Relaxed structures: Ta7TiC8

The amount of W in Ta7TiC8 was varied, by putting it in place of one Ta atom (site 3 of 4) in cells of 32 and 16 atoms. In each cell the atoms and the lattice relaxed.

W substituting for Ta (site 3 of 4) in Ta7TiC8 (Pmmm), 7.14% W, relaxed in PBE (VASP):
32
Lattice="3.1523 -4.4562 0 3.1523 4.4562 0 -3.1523 0 12.6019" pbc="T T T"
C 3.152 -2.225 1.578
Ta 0 0 1.573
Ta 3.152 0 1.559
C 3.152 2.225 1.578
Ta 1.576 -2.228 3.171
C 1.573 0 3.157
C 4.732 0 3.157
Ta 1.576 2.228 3.171
C 3.152 -2.228 4.756
Ta 0 0 4.769
Ta 3.152 0 4.752
C 3.152 2.228 4.756
Ti 1.576 -2.228 6.303
C 1.579 0 6.306
C 4.726 0 6.306
Ti 1.576 2.228 6.303
Ta 3.152 0 7.834
C 0 -2.227 7.854
Ta 0 0 7.855
C 0 2.227 7.854
Ta 1.576 -2.228 9.438
C -1.568 0 9.449
C 1.568 0 9.449
Ta 1.576 2.228 9.438
C 0 -2.226 11.015
W 0 0 11.048
Ta 3.152 0 11.021
C 0 2.226 11.015
Ta 1.576 -2.228 12.59
C -1.575 0 12.595
C 1.575 0 12.595
Ta 1.576 2.228 12.59

W substituting for Ta (site 3 of 4) in Ta7TiC8 (Pmmm), 14.3% W, relaxed in PBE (VASP):
16
Lattice="-3.1415 0 0 0 -4.4546 0 0 0 12.5932" pbc="T T T"
C 0 -2.227 1.569
Ta 0 0 1.578
Ta -1.571 -2.227 3.166
C -1.571 0 3.151
C 0 -2.227 4.755
Ta 0 0 4.751
Ti -1.571 -2.227 6.298
C -1.571 0 6.307
Ta 0 0 7.839
C 0 -2.227 7.854
Ta -1.571 -2.227 9.434
C -1.571 0 9.449
C 0 -2.227 11.01
W 0 0 11.017
Ta -1.571 -2.227 12.585
C -1.571 0 12.577
